Computed properties of W2CP (P3m1)

W2CP was modelled from Mo2CN (P3m1; itself made from WN by substitution) by replacing Mo by W, then replacing N by P.

We optimised the atoms and lattice with plane-wave PBEsol, keeping the symmetry. For comparison we relaxed it with the machine-learned potential PET-MAD-S 1.6 and r2SCAN.

Computing times, on virtual CPUs of a shared Intel Xeon (Granite Rapids) server
Method | k-points | One run
PBEsol | 14×14×6 | 38 s on 1 CPU
r2SCAN | 14×14×6 | 27 s on 1 CPU
PET-MAD-S 1.6 | n/a | under 1 s on 1 CPU
One run is the wall time to compute the 4-atom cell from scratch, at fixed geometry with those k-points, plus any analysis of its bands, orbitals and charges, which differs between methods.

A machine-learned potential finds that this structure, once disturbed, distorts and gains at least 336 meV per atom. The density of states is a broadened average over interpolated bands, and can be 20% or more from the value at the Fermi level itself. The formation energy's elemental references include diamond-cubic C and orthorhombic P.

data_W2CP
_symmetry_space_group_name_H-M 'P3m1'
_symmetry_Int_Tables_number 156
_cell_length_a 3.084
_cell_length_b 3.084
_cell_length_c 6.97
_cell_angle_alpha 90
_cell_angle_beta 90
_cell_angle_gamma 120
loop_
_atom_site_label
_atom_site_fract_x
_atom_site_fract_y
_atom_site_fract_z
C1 0.3333 0.6667 0.0182
P1 0.6667 0.3333 0.5387
W1 0.3333 0.6667 0.3084
W2 0.6667 0.3333 0.8848

At 0 K, PBEsol finds no imaginary vibration at the zone centre, though PET-MAD-S 1.6 finds it unstable, with imaginary vibration in a supercell of 16 atoms (down to 46i cm⁻¹). In PBEsol it is unstable against its elements.

Formation energy (eV/atom): PBEsol gives 0.293, r2SCAN gives 0.292
Volume per atom (Å³): PBEsol gives 14.36, PET-MAD-S 1.6 gives 14.84, r2SCAN gives 14.72
Bulk modulus (GPa): PET-MAD-S 1.6 gives 146
Density of states at E_F (states/eV per atom): PBEsol gives 0.65, r2SCAN gives 0.64

It has no band gap in PBEsol, and the states at the Fermi level are mainly W d.